Relaxed structures: Rb2Ag2SeTe

In Rb2Ag2SeTe, one Ag atom in 8 (next to 3 Te) was replaced by Cu, Pt or Pb. All runs used one cell of 24 atoms, in which the atoms and the lattice relaxed.

Rb2Ag2SeTe (P-6m2), relaxed in r2SCAN+rVV10:
{"group": "P-6m2", "cell": {"a": 4.683, "c": 9.833}, "sites": [["Ag", "1a", 0, 0, 0], ["Ag", "1d", "1/3", "2/3", 0.5], ["Rb", "2i", "2/3", "1/3", 0.2395], ["Se", "1c", "1/3", "2/3", 0], ["Te", "1b", 0, 0, 0.5]]}

Cu substituting for Ag (next to 3 Te) in Rb2Ag2SeTe (P-6m2), 1 in 8, relaxed in r2SCAN:
{"group": "P-6m2", "cell": {"a": 9.304, "c": 10.145}, "sites": [["Ag", "1c", "1/3", "2/3", 0], ["Ag", "3j", 0.3334, 0.1667, 0], ["Ag", "3k", 0.5025, 0.0051, 0.5], ["Cu", "1b", 0, 0, 0.5], ["Rb", "2i", "2/3", "1/3", 0.2424], ["Rb", "6n", 0.1668, 0.3336, 0.2393], ["Se", "1a", 0, 0, 0], ["Se", "3j", 0.5002, 0.0005, 0], ["Te", "1d", "1/3", "2/3", 0.5], ["Te", "3k", 0.3173, 0.1587, 0.5]]}

Cu substituting for Ag (next to 3 Te) in Rb2Ag2SeTe (P-6m2), 1 in 8, relaxed in PBEsol:
{"group": "P-6m2", "cell": {"a": 9.162, "c": 10.131}, "sites": [["Ag", "1c", "1/3", "2/3", 0], ["Ag", "3j", 0.3335, 0.1667, 0], ["Ag", "3k", 0.5024, 0.0047, 0.5], ["Cu", "1b", 0, 0, 0.5], ["Rb", "2i", "2/3", "1/3", 0.2413], ["Rb", "6n", 0.1667, 0.3334, 0.2385], ["Se", "1a", 0, 0, 0], ["Se", "3j", 0.5002, 0.0004, 0], ["Te", "1d", "1/3", "2/3", 0.5], ["Te", "3k", 0.318, 0.159, 0.5]]}

Cu substituting for Ag (next to 3 Te) in Rb2Ag2SeTe (P-6m2), 1 in 8, relaxed in r2SCAN+rVV10:
{"group": "P-6m2", "cell": {"a": 9.26, "c": 9.932}, "sites": [["Ag", "1c", "1/3", "2/3", 0], ["Ag", "3j", 0.3334, 0.1667, 0], ["Ag", "3k", 0.5026, 0.0051, 0.5], ["Cu", "1b", 0, 0, 0.5], ["Rb", "2i", "2/3", "1/3", 0.2424], ["Rb", "6n", 0.1669, 0.3337, 0.2389], ["Se", "1a", 0, 0, 0], ["Se", "3j", 0.5003, 0.0005, 0], ["Te", "1d", "1/3", "2/3", 0.5], ["Te", "3k", 0.3174, 0.1587, 0.5]]}

Pt substituting for Ag (next to 3 Te) in Rb2Ag2SeTe (P-6m2), 1 in 8, spin-polarized, relaxed in r2SCAN:
{"group": "P-6m2", "cell": {"a": 9.291, "c": 10.223}, "sites": [["Ag", "1c", "1/3", "2/3", 0], ["Ag", "3j", 0.3335, 0.1667, 0], ["Ag", "3k", 0.5017, 0.0034, 0.5], ["Pt", "1b", 0, 0, 0.5], ["Rb", "2i", "2/3", "1/3", 0.2374], ["Rb", "6n", 0.1636, 0.3271, 0.2394], ["Se", "1a", 0, 0, 0], ["Se", "3j", 0.5, 0, 0], ["Te", "1d", "1/3", "2/3", 0.5], ["Te", "3k", 0.3237, 0.1618, 0.5]]}

Pt substituting for Ag (next to 3 Te) in Rb2Ag2SeTe (P-6m2), 1 in 8, spin-polarized, relaxed in PBEsol:
{"group": "P-6m2", "cell": {"a": 9.16, "c": 10.201}, "sites": [["Ag", "1c", "1/3", "2/3", 0], ["Ag", "3j", 0.3336, 0.1668, 0], ["Ag", "3k", 0.5014, 0.0028, 0.5], ["Pt", "1b", 0, 0, 0.5], ["Rb", "2i", "2/3", "1/3", 0.2363], ["Rb", "6n", 0.1636, 0.3272, 0.2387], ["Se", "1a", 0, 0, 0], ["Se", "3j", 0.0001, 0.5001, 0], ["Te", "1d", "1/3", "2/3", 0.5], ["Te", "3k", 0.3248, 0.1624, 0.5]]}

Pt substituting for Ag (next to 3 Te) in Rb2Ag2SeTe (P-6m2), 1 in 8, spin-polarized, relaxed in r2SCAN+rVV10:
{"group": "P-6m2", "cell": {"a": 9.248, "c": 10.01}, "sites": [["Ag", "1c", "1/3", "2/3", 0], ["Ag", "3j", 0.3334, 0.1667, 0], ["Ag", "3k", 0.5016, 0.0032, 0.5], ["Pt", "1b", 0, 0, 0.5], ["Rb", "2i", "2/3", "1/3", 0.2376], ["Rb", "6n", 0.1638, 0.3276, 0.2391], ["Se", "1a", 0, 0, 0], ["Se", "3j", 0, 0.5, 0], ["Te", "1d", "1/3", "2/3", 0.5], ["Te", "3k", 0.3241, 0.162, 0.5]]}

Pb substituting for Ag (next to 3 Te) in Rb2Ag2SeTe (P-6m2), 1 in 8, relaxed in r2SCAN:
{"group": "P3m1", "cell": {"a": 9.488, "c": 10.337}, "sites": [["Ag", "1b", "1/3", "2/3", 0.0041], ["Ag", "3d", 0.004, 0.502, 0.4983], ["Ag", "3d", 0.331, 0.1655, 0.9988], ["Pb", "1a", 0, 0, 0.5682], ["Rb", "1c", "2/3", "1/3", 0.2203], ["Rb", "1c", "2/3", "1/3", 0.7581], ["Rb", "3d", 0.1668, 0.3335, 0.2324], ["Rb", "3d", 0.1742, 0.3484, 0.776], ["Se", "1a", 0, 0, 0.0022], ["Se", "3d", 0.5002, 0.0005, 0.9982], ["Te", "1b", "1/3", "2/3", 0.5136], ["Te", "3d", 0.3453, 0.1726, 0.4723]]}

Pb substituting for Ag (next to 3 Te) in Rb2Ag2SeTe (P-6m2), 1 in 8, relaxed in PBEsol:
{"group": "P3m1", "cell": {"a": 9.324, "c": 10.343}, "sites": [["Ag", "1b", "1/3", "2/3", 0.0053], ["Ag", "3d", 0.0032, 0.5016, 0.4984], ["Ag", "3d", 0.3316, 0.1658, 0.9981], ["Pb", "1a", 0, 0, 0.5741], ["Rb", "1c", "2/3", "1/3", 0.22], ["Rb", "1c", "2/3", "1/3", 0.7577], ["Rb", "3d", 0.1669, 0.3338, 0.2312], ["Rb", "3d", 0.1754, 0.3507, 0.7779], ["Se", "1a", 0, 0, 0.9981], ["Se", "3d", 0.5004, 0.0007, 0.999], ["Te", "1b", "1/3", "2/3", 0.5182], ["Te", "3d", 0.3428, 0.1714, 0.4693]]}

Pb substituting for Ag (next to 3 Te) in Rb2Ag2SeTe (P-6m2), 1 in 8, relaxed in r2SCAN+rVV10:
{"group": "P3m1", "cell": {"a": 9.445, "c": 10.079}, "sites": [["Ag", "1b", "1/3", "2/3", 0.0053], ["Ag", "3d", 0.0034, 0.5017, 0.4988], ["Ag", "3d", 0.3308, 0.1654, 0.9982], ["Pb", "1a", 0, 0, 0.5732], ["Rb", "1c", "2/3", "1/3", 0.221], ["Rb", "1c", "2/3", "1/3", 0.7583], ["Rb", "3d", 0.1666, 0.3332, 0.2328], ["Rb", "3d", 0.1753, 0.3507, 0.7741], ["Se", "1a", 0, 0, 0.0008], ["Se", "3d", 0.5003, 0.0006, 0.9985], ["Te", "1b", "1/3", "2/3", 0.5079], ["Te", "3d", 0.3445, 0.1722, 0.4738]]}
